Orthorhombic SrHfTe6 from first principles

The starting structure is that of TbTe3 (Cmcm), with Tb replaced by equal parts of Sr and Hf in one ordered arrangement.

Method
GPAW relaxed the cell in PBE+D3(BJ), with GPAW's PBE PAW data sets, plane waves to 450 eV, Gaussian smearing of 0.1 eV, D3(BJ) dispersion.

Computing times, on virtual CPUs of a shared Intel Xeon (Granite Rapids) server
Method | k-points | One run
PBE+D3(BJ) (GPAW) | 8×9×8 | 3.9 min on 8 CPUs
r2SCAN+D3(BJ)-ATM (our DFT code) | 8×9×8 | not given
One run is the wall time to compute the 8-atom cell from scratch, at fixed geometry with those k-points, plus any analysis of its bands, orbitals and charges, which differs between methods.

The density of states is a broadened average over interpolated bands, and can be 20% or more from the value at the Fermi level itself. The k-mesh alone can make changes of about 3% in the density of states, so its trend here is hardly resolved.

Structure
The crystal is orthorhombic (Amm2). Its primitive cell in extended XYZ format, in Å:
8
Lattice="0 -4.256 0 4.3164 0 0 0 2.128 12.6105" pbc="T T T"
Sr 0 0 4.282
Te 2.158 0 1.564
Te 0 -2.128 10.687
Te 2.158 0 10.705
Te 0 -2.128 1.584
Te 2.158 -2.128 5.553
Te 0 0 7.578
Hf 2.158 -2.128 8.489

Properties
Property | PBE+D3(BJ)
Formation energy (eV/atom) | −0.651
Volume per atom (Å³) | 28.96
Density of states at E_F (states/eV per atom) | 0.35

It has no band gap in PBE+D3(BJ), and the states at the Fermi level are mainly Te p.